Relaxed structures: In6NPAs4

One point defect at a time was put into In6NPAs4: As vacancy (site 2 of 4); P-on-As antisite (site 2 of 4); In vacancy (site 2 of 3). The perfect cell has 36 atoms. Its lattice was held, and the atoms relaxed.

In6NPAs4 (C2), relaxed in r2SCAN:
{"group": "C2", "cell": {"a": 5.903, "b": 17.514, "c": 5.896, "beta": 90.04}, "sites": [["As", "2a", 0, 0.3345, 0], ["As", "2a", 0, 0.6644, 0], ["As", "2b", 0, 0.4999, 0.5], ["As", "2b", 0, 0.8419, 0.5], ["In", "4c", 0.2202, 0.0739, 0.2221], ["In", "4c", 0.2227, 0.928, 0.7865], ["In", "4c", 0.2453, 0.2482, 0.7275], ["N", "2a", 0, 0.0017, 0], ["P", "2b", 0, 0.1575, 0.5]]}

In6NPAs4 (C2), relaxed in PBEsol:
{"group": "C2", "cell": {"a": 5.88, "b": 17.432, "c": 5.876, "beta": 90.05}, "sites": [["As", "2a", 0, 0.3341, 0], ["As", "2a", 0, 0.6647, 0], ["As", "2b", 0, 0.4997, 0.5], ["As", "2b", 0, 0.8424, 0.5], ["In", "4c", 0.2203, 0.0739, 0.2218], ["In", "4c", 0.2227, 0.9281, 0.7877], ["In", "4c", 0.2451, 0.2481, 0.726], ["N", "2a", 0, 0.0018, 0], ["P", "2b", 0, 0.1571, 0.5]]}

In6NPAs4 (C2), relaxed in r2SCAN+D4:
{"group": "C2", "cell": {"a": 5.882, "b": 17.459, "c": 5.876, "beta": 90.04}, "sites": [["As", "2a", 0, 0.3344, 0], ["As", "2a", 0, 0.6645, 0], ["As", "2b", 0, 0.4999, 0.5], ["As", "2b", 0, 0.8421, 0.5], ["In", "4c", 0.2204, 0.0738, 0.222], ["In", "4c", 0.223, 0.928, 0.7867], ["In", "4c", 0.2454, 0.2481, 0.7272], ["N", "2a", 0, 0.0017, 0], ["P", "2b", 0, 0.1574, 0.5]]}

A neutral As vacancy (site 2 of 4) in In6NPAs4 (C2), 36-atom cell, relaxed in r2SCAN:
35
Lattice="-5.9049 0 -5.8979 -2.9492 -8.7569 5.8947 -2.9492 8.7569 5.8947" pbc="T T T"
N -5.927 -0.035 -5.825
P -5.936 -2.725 -2.971
In -7.321 -4.372 -1.619
In -4.614 -1.285 -1.316
In -7.165 1.351 -1.268
As -8.827 -2.89 -0.002
As -2.978 -2.89 -0.002
N -5.903 0 -0.002
As -2.849 2.867 0.058
In -7.511 4.725 1.195
In -7.52 -7.5 1.335
In -7.191 -1.285 1.311
In -4.641 1.351 1.264
In -1.39 -1.255 1.351
In -4.485 -4.372 1.615
As -6.147 2.928 2.722
As -2.95 0.141 2.947
P -5.87 -2.725 2.967
As -8.918 -0.184 3.068
As -8.607 -5.829 3.168
In -4.522 4.349 4.184
In -4.51 -1.255 4.543
In -4.244 -7.59 4.576
In -7.235 1.257 4.556
In -7.244 -4.032 4.696
In -10.557 -1.547 4.851
N -5.878 -0.035 5.821
As -3.051 2.867 5.835
As -8.852 2.869 5.893
In -7.147 -1.547 6.935
In -4.606 1.166 7.212
In -4.328 -4.408 7.604
As -8.786 -0.184 8.717
P -5.9 -2.821 8.842
As -5.9 2.751 8.842

A neutral As vacancy (site 2 of 4) in In6NPAs4 (C2), 36-atom cell, relaxed in PBEsol:
35
Lattice="-5.8822 0 -5.8783 -2.9373 -8.7161 5.8745 -2.9373 8.7161 5.8745" pbc="T T T"
N -5.902 -0.039 -5.8
P -5.906 -2.71 -2.964
In -7.285 -4.353 -1.625
In -4.598 -1.282 -1.305
In -7.124 1.355 -1.263
As -8.796 -2.888 -0.004
As -2.964 -2.888 -0.001
N -5.88 -0.002 -0.003
As -2.839 2.859 0.061
In -7.471 4.742 1.153
In -7.487 -7.475 1.332
In -7.161 -1.282 1.299
In -4.635 1.355 1.258
In -1.389 -1.248 1.351
In -4.474 -4.353 1.62
As -6.16 2.921 2.696
As -5.805 8.517 2.814
As -2.939 0.161 2.937
P -5.853 -2.71 2.959
As -8.892 -0.199 3.055
As -8.537 -5.795 3.173
In -4.512 4.32 4.15
In -4.488 -1.248 4.522
In -7.21 1.241 4.538
In -4.225 -7.563 4.569
In -7.225 -3.974 4.716
In -10.512 -1.551 4.847
N -5.857 -0.039 5.795
As -3.038 2.859 5.812
As -8.817 2.854 5.872
In -7.121 -1.551 6.897
In -4.589 1.153 7.179
In -4.303 -4.396 7.597
P -5.876 -2.802 8.811
As -5.876 2.73 8.811

A neutral As vacancy (site 2 of 4) in In6NPAs4 (C2), 36-atom cell, relaxed in r2SCAN+D4:
35
Lattice="-5.8837 0 -5.8786 -2.9386 -8.7296 5.8754 -2.9386 8.7296 5.8754" pbc="T T T"
N -5.904 -0.036 -5.806
P -5.909 -2.718 -2.967
In -7.291 -4.358 -1.619
In -4.598 -1.282 -1.311
In -7.14 1.35 -1.263
As -8.795 -2.884 -0.003
As -2.969 -2.884 -0.002
N -5.882 -0.001 -0.002
As -2.838 2.86 0.054
In -7.472 4.726 1.172
In -7.493 -7.475 1.331
In -7.165 -1.282 1.307
In -1.387 -1.252 1.347
In -4.624 1.35 1.259
In -4.472 -4.358 1.615
As -6.135 2.923 2.704
As -2.94 0.144 2.937
P -5.854 -2.718 2.962
As -8.888 -0.189 3.061
As -8.567 -5.807 3.167
In -4.509 4.331 4.168
In -4.493 -1.252 4.527
In -7.208 1.254 4.54
In -4.229 -7.571 4.559
In -7.23 -4.004 4.699
In -10.515 -1.547 4.838
N -5.859 -0.036 5.802
As -3.042 2.86 5.82
As -8.82 2.861 5.873
In -7.126 -1.547 6.909
In -4.589 1.159 7.191
In -4.309 -4.399 7.582
As -8.752 -0.189 8.685
P -5.878 -2.813 8.812
As -5.878 2.741 8.812

A neutral P-on-As antisite (site 2 of 4) in In6NPAs4 (C2), 36-atom cell, relaxed in r2SCAN:
36
Lattice="-5.9049 0 -5.8979 -2.9492 -8.7569 5.8947 -2.9492 8.7569 5.8947" pbc="T T T"
P -5.886 -2.761 -2.964
As -5.9 2.782 -2.935
In -7.338 -4.345 -1.62
In -4.603 -1.294 -1.311
In -7.22 1.263 -1.262
As -8.849 -2.883 -0.009
As -2.956 -2.883 0.005
N -5.903 -0.029 -0.002
As -8.85 2.899 0.007
As -2.955 2.899 -0.011
N -8.842 8.72 0
In -7.538 -7.49 1.265
In -7.202 -1.294 1.306
In -1.299 -1.296 1.31
In -4.585 1.263 1.258
In -4.467 -4.345 1.616
In -7.364 4.45 1.557
As -8.856 -0.007 2.949
As -2.95 0 2.947
As -5.906 2.782 2.931
As -5.899 8.75 2.941
P -5.919 -2.761 2.96
In -7.391 -4.307 4.333
In -4.396 4.403 4.292
In -4.255 -7.505 4.631
In -10.478 -1.321 4.601
In -4.602 -1.296 4.584
In -7.217 1.267 4.626
P -8.852 -2.859 5.893
N -5.913 -0.037 5.89
As -8.852 2.898 5.893
In -7.226 -1.321 7.184
In -4.594 1.252 7.158
In -4.454 -4.353 7.497
P -5.9 -2.762 8.842
As -5.9 2.771 8.842

A neutral P-on-As antisite (site 2 of 4) in In6NPAs4 (C2), 36-atom cell, relaxed in PBEsol:
36
Lattice="-5.8822 0 -5.8783 -2.9373 -8.7161 5.8745 -2.9373 8.7161 5.8745" pbc="T T T"
P -5.861 -2.742 -2.955
As -5.876 2.762 -2.924
In -7.308 -4.323 -1.624
In -4.585 -1.289 -1.304
In -7.192 1.255 -1.252
As -8.815 -2.877 -0.01
As -2.944 -2.877 0.004
N -5.88 -0.033 -0.003
As -8.816 2.891 0.007
As -2.943 2.891 -0.012
N -8.807 8.676 0
In -4.567 1.255 1.246
In -7.509 -7.456 1.254
In -7.175 -1.289 1.299
In -1.294 -1.291 1.304
In -4.452 -4.323 1.619
In -7.333 4.434 1.556
As -8.822 -0.004 2.938
As -2.939 0.002 2.937
As -5.884 2.762 2.919
P -5.898 -2.742 2.95
In -7.363 -4.283 4.314
In -4.377 4.383 4.268
In -4.237 -7.472 4.621
In -10.435 -1.316 4.587
In -4.583 -1.291 4.569
In -7.188 1.26 4.615
P -8.817 -2.848 5.872
N -5.89 -0.04 5.869
As -8.817 2.891 5.872
In -4.578 1.244 7.126
In -7.199 -1.316 7.157
In -4.437 -4.333 7.48
P -5.876 -2.742 8.811
As -8.812 -0.004 8.806
As -5.876 2.751 8.811

A neutral P-on-As antisite (site 2 of 4) in In6NPAs4 (C2), 36-atom cell, relaxed in r2SCAN+D4:
36
Lattice="-5.8837 0 -5.8786 -2.9386 -8.7296 5.8754 -2.9386 8.7296 5.8754" pbc="T T T"
P -5.865 -2.751 -2.955
As -5.878 2.771 -2.926
In -7.312 -4.331 -1.617
In -4.586 -1.29 -1.306
In -7.196 1.258 -1.257
As -8.817 -2.876 -0.009
As -2.946 -2.876 0.005
N -5.882 -0.029 -0.002
As -8.819 2.892 0.007
As -2.945 2.892 -0.011
N -8.811 8.692 0
In -7.51 -7.467 1.26
In -7.177 -1.29 1.301
In -1.295 -1.292 1.305
In -4.567 1.258 1.252
In -4.451 -4.331 1.613
In -7.337 4.437 1.553
As -8.825 -0.007 2.94
As -2.94 0 2.937
As -5.885 2.771 2.921
As -5.877 8.722 2.931
P -5.898 -2.751 2.95
In -7.365 -4.293 4.318
In -4.381 4.39 4.276
In -4.241 -7.482 4.617
In -10.44 -1.317 4.587
In -4.584 -1.292 4.569
In -7.192 1.262 4.611
P -8.82 -2.851 5.873
N -5.891 -0.037 5.871
As -8.82 2.891 5.873
In -4.577 1.247 7.133
In -7.201 -1.317 7.159
In -4.438 -4.34 7.474
P -5.878 -2.751 8.812
As -5.878 2.76 8.812

A neutral In vacancy (site 2 of 3) in In6NPAs4 (C2), 36-atom cell, relaxed in r2SCAN:
35
Lattice="-5.9049 0 -5.8979 -2.9492 -8.7569 5.8947 -2.9492 8.7569 5.8947" pbc="T T T"
As -5.896 2.779 -2.914
In -7.192 -4.315 -1.728
In -4.64 -1.288 -1.353
In -7.255 1.293 -1.209
As -8.798 -2.924 -0.055
As -2.956 -2.845 -0.005
N -5.921 -0.031 -0.001
As -2.964 2.889 0.027
N -8.844 8.748 0.01
As -8.777 2.969 0.136
As -6.056 5.789 0.201
In -7.518 -7.477 1.266
In -7.198 -1.316 1.302
In -1.239 -1.319 1.339
In -4.676 1.306 1.301
In -4.439 -4.349 1.605
As -6.186 2.946 2.722
P -8.638 5.942 2.782
As -2.96 0.021 2.949
As -5.871 -8.728 2.958
P -5.92 -2.795 2.975
As -8.861 -0.049 2.963
In -4.478 4.329 4.271
In -7.423 -4.293 4.407
In -4.236 -7.472 4.65
In -4.585 -1.314 4.582
In -7.148 1.272 4.554
In -10.512 -1.357 4.655
N -5.896 -0.046 5.862
As -8.813 2.884 5.862
In -4.563 1.239 7.11
In -7.234 -1.319 7.164
In -4.437 -4.332 7.503
As -5.848 2.771 8.837
P -5.929 -2.776 8.86

A neutral In vacancy (site 2 of 3) in In6NPAs4 (C2), 36-atom cell, relaxed in PBEsol:
35
Lattice="-5.8822 0 -5.8783 -2.9373 -8.7161 5.8745 -2.9373 8.7161 5.8745" pbc="T T T"
As -5.865 2.76 -2.893
In -7.14 -4.267 -1.74
In -4.645 -1.293 -1.354
In -7.247 1.295 -1.19
As -8.763 -2.922 -0.064
As -2.943 -2.832 -0.003
N -5.91 -0.038 -0.007
As -2.959 2.866 0.022
N -8.801 8.692 0.018
As -8.703 3.016 0.177
As -6.085 5.689 0.286
In -7.482 -7.451 1.255
In -7.178 -1.308 1.299
In -4.687 1.308 1.305
In -1.215 -1.328 1.364
In -4.42 -4.322 1.612
As -6.229 3.008 2.637
P -8.522 5.856 2.714
As -2.948 0.032 2.923
P -5.907 -2.782 2.974
As -8.834 -0.047 2.957
In -4.471 4.294 4.245
In -7.411 -4.248 4.419
In -7.109 1.292 4.51
In -4.208 -7.458 4.649
In -4.559 -1.298 4.558
In -10.456 -1.377 4.66
N -5.872 -0.032 5.824
As -8.774 2.881 5.839
In -7.204 -1.317 7.111
In -4.536 1.249 7.07
In -4.417 -4.316 7.478
P -5.907 -2.76 8.826
As -8.782 0.016 8.822
As -5.817 2.752 8.818

A neutral In vacancy (site 2 of 3) in In6NPAs4 (C2), 36-atom cell, relaxed in r2SCAN+D4:
35
Lattice="-5.8837 0 -5.8786 -2.9386 -8.7296 5.8754 -2.9386 8.7296 5.8754" pbc="T T T"
As -5.872 2.769 -2.901
In -7.156 -4.301 -1.729
In -4.628 -1.287 -1.352
In -7.236 1.293 -1.202
As -8.763 -2.919 -0.059
As -2.948 -2.838 -0.004
N -5.902 -0.032 -0.003
As -2.954 2.879 0.028
N -8.812 8.718 0.013
As -8.737 2.979 0.147
As -6.048 5.758 0.219
In -7.489 -7.455 1.26
In -7.175 -1.313 1.298
In -1.234 -1.32 1.339
In -4.665 1.304 1.3
In -4.425 -4.335 1.606
As -6.181 2.955 2.696
P -8.585 5.909 2.755
As -5.849 -8.702 2.949
As -2.949 0.023 2.937
P -5.904 -2.784 2.971
As -8.832 -0.049 2.955
In -4.466 4.31 4.254
In -7.401 -4.278 4.4
In -7.119 1.275 4.532
In -4.22 -7.452 4.637
In -10.474 -1.357 4.643
In -4.564 -1.31 4.566
N -5.873 -0.042 5.839
As -8.779 2.876 5.843
In -7.208 -1.315 7.135
In -4.544 1.241 7.085
In -4.417 -4.321 7.479
P -5.909 -2.768 8.83
As -5.826 2.763 8.812
